Relaxed structures: Sr2IrCu3Ga4

One point defect at a time was put into Sr2IrCu3Ga4: Sr vacancy; Ir interstitial; Xe interstitial. The perfect cell has 30 atoms. Its lattice was held, and the atoms relaxed.

A neutral Sr vacancy in Sr2IrCu3Ga4 (P-4m2), 30-atom cell, relaxed in r2SCAN:
29
Lattice="-4.1951 -4.1951 0 -4.1951 8.3903 0 0 0 -10.6437" pbc="T T T"
Ir -4.195 0 -10.621
Cu -2.098 2.098 -10.626
Cu -6.343 2.154 -10.629
Ir -8.313 4.16 -10.622
Ir -4.272 4.23 -10.622
Cu -6.243 6.237 -10.629
Ga -2.033 -0.053 -9.321
Ga -2.162 4.249 -9.321
Ga -6.293 4.195 -9.171
Sr -4.193 -2.088 -7.996
Sr -4.197 2.088 -7.996
Cu -2.084 0 -6.758
Cu -2.111 4.195 -6.758
Cu -6.293 4.195 -6.672
Ga -0.024 -0.023 -5.351
Ga -6.328 2.066 -5.369
Ga -2.098 2.098 -5.356
Ga -4.172 4.218 -5.351
Ga -6.258 6.325 -5.369
Ga -4.195 0 -5.347
Cu -4.202 -2.085 -3.937
Cu -4.188 2.085 -3.937
Cu -4.195 6.293 -3.934
Sr -6.293 4.195 -2.709
Sr -6.279 -0.013 -2.638
Sr -2.111 0.013 -2.638
Ga -4.195 6.293 -1.365
Ga -4.174 -2.121 -1.289
Ga -4.216 2.121 -1.289

A neutral Sr vacancy in Sr2IrCu3Ga4 (P-4m2), 30-atom cell, relaxed in PBEsol:
29
Lattice="-4.1384 -4.1384 0 -4.1384 8.2769 0 0 0 -10.6493" pbc="T T T"
Ir -4.138 0 -10.621
Cu -6.247 2.121 -10.642
Cu -2.069 2.069 -10.627
Ir -8.203 4.113 -10.636
Ir -4.212 4.164 -10.636
Cu -6.168 6.156 -10.642
Ga -1.998 -0.06 -9.29
Ga -2.14 4.199 -9.29
Ga -6.208 4.138 -9.156
Sr -4.141 -2.055 -7.996
Sr -4.136 2.055 -7.996
Cu -2.051 -0.005 -6.772
Cu -2.088 4.143 -6.772
Cu -6.208 4.138 -6.699
Ga -2.044 -2.044 -5.364
Ga -4.138 0 -5.352
Ga -0.016 -0.016 -5.352
Ga -6.233 2.044 -5.364
Ga -2.069 2.069 -5.358
Ga -4.122 4.154 -5.352
Cu -4.148 -2.054 -3.914
Cu -4.129 2.054 -3.914
Cu -4.138 6.208 -3.918
Sr -6.208 4.138 -2.709
Sr -6.201 -0.01 -2.649
Sr -2.076 0.01 -2.649
Ga -4.138 6.208 -1.393
Ga -4.124 -2.084 -1.33
Ga -4.153 2.084 -1.33

A neutral Ir interstitial in Sr2IrCu3Ga4 (P-4m2), 30-atom cell, relaxed in r2SCAN:
31
Lattice="-4.1951 -4.1951 0 -4.1951 8.3903 0 0 0 -10.6437" pbc="T T T"
Cu -2.1 -2.036 -10.625
Ir -0.06 -0.005 -10.614
Cu -2.046 1.617 -10.589
Ir -4.345 4.422 -10.566
Ir -4.066 0.103 -10.516
Ga -6.396 4.232 -9.237
Ga -2.051 -0.134 -9.072
Ga -6.282 0.241 -9.08
Sr -4.258 -2.018 -7.987
Sr -4.148 2.229 -7.974
Sr -4.194 6.33 -7.892
Cu -6.358 4.354 -6.777
Cu -2.046 0.028 -6.656
Cu -6.285 0.12 -6.551
Ga -6.271 2.362 -5.387
Ga -4.167 -4.035 -5.289
Ga -2.168 -2.041 -5.294
Ga -4.086 0.08 -5.335
Ga -2.041 2.112 -5.32
Ga -4.331 4.307 -5.346
Cu -4.142 2.24 -3.966
Cu -4.234 6.438 -4.005
Cu -4.191 -1.994 -3.845
Sr -6.271 0.261 -3.138
Sr -2.1 0.087 -2.664
Sr -6.294 4.307 -2.604
Ga -4.14 6.374 -1.412
Ga -4.25 -1.981 -1.253
Ga -4.135 2.265 -1.276
Cu -2.126 3.711 -0.672
Ir -6.267 2.168 -0.003

A neutral Ir interstitial in Sr2IrCu3Ga4 (P-4m2), 30-atom cell, relaxed in PBEsol:
31
Lattice="-4.1384 -4.1384 0 -4.1384 8.2769 0 0 0 -10.6493" pbc="T T T"
Cu -2.083 -2.019 -10.63
Ir -0.065 0.026 -10.633
Ir -6.163 2.144 -10.628
Ir -3.99 0.113 -10.536
Cu -2.02 1.744 -10.473
Ir -4.299 4.325 -10.549
Ga -6.331 4.185 -9.196
Ga -2.01 -0.118 -9.072
Ga -6.205 0.143 -9.112
Sr -4.184 -1.991 -7.951
Sr -4.131 2.17 -7.954
Sr -4.126 6.217 -7.92
Cu -6.283 4.3 -6.774
Cu -2.003 0.012 -6.686
Cu -6.203 0.099 -6.575
Ga -6.214 2.319 -5.391
Ga -4.271 4.259 -5.358
Ga -4.124 -4.011 -5.278
Ga -2.111 -2.004 -5.279
Ga -4.016 0.074 -5.347
Ga -2.019 2.064 -5.334
Cu -4.091 2.21 -3.96
Cu -4.18 6.343 -3.94
Cu -4.128 -1.976 -3.845
Sr -6.179 0.24 -3.217
Sr -2.07 0.094 -2.631
Sr -6.212 4.241 -2.604
Ga -4.071 6.267 -1.406
Ga -4.214 -1.939 -1.294
Ga -4.065 2.226 -1.329
Cu -2.092 3.763 -0.787

A neutral Xe interstitial in Sr2IrCu3Ga4 (P-4m2), 30-atom cell, relaxed in r2SCAN:
31
Lattice="-4.1951 -4.1951 0 -4.1951 8.3903 0 0 0 -10.6437" pbc="T T T"
Cu -2.205 -2.071 -10.608
Ir -8.32 4.16 -10.631
Ga -2.107 -0.069 -9.254
Ga -6.424 4.197 -9.082
Xe -5.882 0.61 -8.156
Sr -3.76 2.574 -7.994
Sr -4.207 -2.116 -7.945
Sr -4.357 6.378 -7.908
Cu -2.134 0.015 -6.822
Cu -6.383 4.252 -6.701
Cu -2.147 4.19 -5.693
Ga -2.14 -2.032 -5.335
Ga -0.07 0.03 -5.335
Ga -3.96 0.025 -5.223
Ga -2.062 1.863 -5.242
Ga -6.303 2.375 -5.162
Ga -4.471 4.288 -5.235
Cu -4.173 -2.105 -3.914
Cu -4.161 2.167 -3.9
Cu -4.263 6.378 -3.92
Sr -6.241 0.083 -2.911
Sr -6.362 4.284 -2.672
Sr -2.115 -0.019 -2.631
Ga -4.194 -2.109 -1.399
Ga -4.242 6.353 -1.4
Ga -4.114 2.21 -1.34
Ir -4.129 0.034 -0.159
Cu -1.95 1.652 -0.124
Cu -6.307 2.269 -0.143
Ga -2.349 3.925 -0.099
Ir -4.665 4.338 -0.084

A neutral Xe interstitial in Sr2IrCu3Ga4 (P-4m2), 30-atom cell, relaxed in PBEsol:
31
Lattice="-4.1384 -4.1384 0 -4.1384 8.2769 0 0 0 -10.6493" pbc="T T T"
Cu -2.189 -2.02 -10.606
Ir -8.197 4.1 -10.634
Ga -2.06 -0.068 -9.212
Ga -6.346 4.138 -9.042
Xe -5.771 0.595 -8.223
Sr -3.698 2.553 -7.993
Sr -4.147 -2.085 -7.921
Sr -4.281 6.273 -7.886
Cu -2.1 0.014 -6.817
Cu -6.293 4.193 -6.695
Cu -2.116 4.137 -5.781
Ga -2.11 -2.005 -5.327
Ga -0.066 0.028 -5.324
Ga -3.924 0.032 -5.232
Ga -2.034 1.851 -5.24
Ga -6.215 2.32 -5.184
Ga -4.395 4.229 -5.225
Cu -4.115 -2.074 -3.9
Cu -4.104 2.138 -3.875
Cu -4.207 6.294 -3.906
Sr -6.157 0.078 -2.943
Sr -6.268 4.212 -2.684
Sr -2.103 -0.006 -2.635
Ga -4.137 -2.087 -1.431
Ga -4.071 2.177 -1.35
Ga -4.191 6.272 -1.44
Ir -4.06 0.019 -0.132
Cu -1.917 1.623 -0.113
Cu -6.241 2.234 -0.126
Ga -2.333 3.884 -0.143
Ir -4.643 4.296 -0.082
